CrWCl2F4 (C2/m)

This crystal was built from CrMoF6 (P-1) by replacing Mo by W, then replacing 33.3% of the F by Cl in an ordered pattern.

The geometry is from PBEsol (our DFT code, 420 eV cutoff) under symmetry constraints. Single-point runs followed with r2SCAN (VASP).

Computing times, on virtual CPUs of a shared AMD EPYC server
Method | k-points | One run
PBEsol (our DFT code) | 9×9×9 | 1.7 min on 2 CPUs
r2SCAN (VASP) | 9×9×9 | not given
HISS (our DFT code) | 5×5×5 | 70 s on 4 CPUs
HSE06 (our DFT code) | 9×9×9 | 2.3 min on 16 CPUs
One run is the wall time to compute the 8-atom cell from scratch, at fixed geometry with those k-points, plus any analysis of its bands, orbitals and charges, which differs between methods.

The cell's proportions changed by 27% as it relaxed. PBEsol often misses the gap of magnetic compounds like this one. The density of states is a broadened average over interpolated bands, and can be 20% or more from the value at the Fermi level itself. Bulk CrWCl2F4 was computed with parallel spins. At its relaxed geometry under PBEsol, the lower of two antiparallel starts ends about 40 meV per magnetic atom higher, and no other order was tried.

data_CrWCl2F4
_symmetry_space_group_name_H-M 'C2/m'
_symmetry_Int_Tables_number 12
_cell_length_a 11.047
_cell_length_b 5.592
_cell_length_c 5.481
_cell_angle_alpha 90
_cell_angle_beta 119.31
_cell_angle_gamma 90
loop_
_atom_site_label
_atom_site_fract_x
_atom_site_fract_y
_atom_site_fract_z
Cl1 0.2604 0 0.3304
F1 0.4804 0.2526 0.2298
Cr1 0 0 0
W1 0 0.5 0.5

Method | Formation energy (eV/atom) | Spin moment per atom (μB) | Volume per atom (Å³) | Density of states within 0.4 eV of E_F (states/eV per atom)
PBEsol | −1.748 | 0.21 | 18.45 | 0.55
r2SCAN | n/a | 0.21 | n/a | 0.40

It has no band gap in PBEsol.